Crystal record: Y3PdNiCuAl3 (P-6)

The starting structure is a calculated one from the Open Quantum Materials Database.

We optimised the atoms and lattice with plane-wave r2SCAN in our DFT code, keeping the symmetry. We then ran the hybrid HSE06 (our DFT code) on the result. For comparison we relaxed it with PBEsol (our DFT code).

Computing times, on virtual CPUs of a shared AMD EPYC server
Method | k-points | One run
r2SCAN (our DFT code) | 5×5×8 | 56 s on 1 CPU
PBEsol (our DFT code) | 5×5×8 | 35 s on 1 CPU
MS0 (VASP) | 5×5×8 | not given
MS2 (GPAW) | 5×5×8 | not given
HSE06 (our DFT code) | 5×5×8 | 75 s on 4 CPUs
One run is the wall time to compute the 9-atom cell from scratch, at fixed geometry with those k-points, plus any analysis of its bands, orbitals and charges, which differs between methods.

The properties listed below are for a state with no moment on Ni. The resistivity is only the part that phonons cause in a perfect, ordered crystal, by the Boltzmann equation with harmonic phonons and no thermal expansion. In tests, half of 74 compounds measured 1.1 to 2 times r2SCAN's value, or 1.2 to 2.1 times PBEsol's, in part from their defects. A quarter measured more, carbides often several times as much, and a few about a third less than was computed. The mean over directions is the inverse of the mean conductivity, and is near a polycrystal's value. HSE06 tends to make a metal's bands too wide and its moments too large, so a GGA is often nearer to measurement. The density of states is a broadened average over interpolated bands, and can be 20% or more from the value at the Fermi level itself.

The crystal is hexagonal (P-6). Its primitive cell in extended XYZ format, in Å:
9
Lattice="7.0105 0 0 -3.5052 6.0712 0 0 0 4.0192" pbc="T T T"
Al 4.296 4.689 2.01
Al 5.418 0.006 2.01
Al 0.801 1.376 2.01
Ni 0 0 0
Cu 3.505 2.024 2.01
Y 2.869 0.009 0
Y 2.078 3.582 0
Y 5.569 2.48 0
Pd 0 4.047 2.01

Property | r2SCAN | HSE06 | PBEsol
Formation energy (eV/atom) | −0.688 | n/a | −0.662
Volume per atom (Å³) | 19.01 | n/a | 18.54
Resistivity from phonons at 300 K (mean over directions), in μΩ cm | 33.2 | n/a | 40.0
Bulk modulus (GPa) | n/a | n/a | 97
Density of states at E_F (states/eV per atom) | 0.69 | 0.57 | 0.77
Shear modulus (GPa) | n/a | n/a | 34

It has no band gap in r2SCAN. It has none in HSE06 either.

At 0 K, r2SCAN finds no imaginary vibration in a supercell of 108 atoms.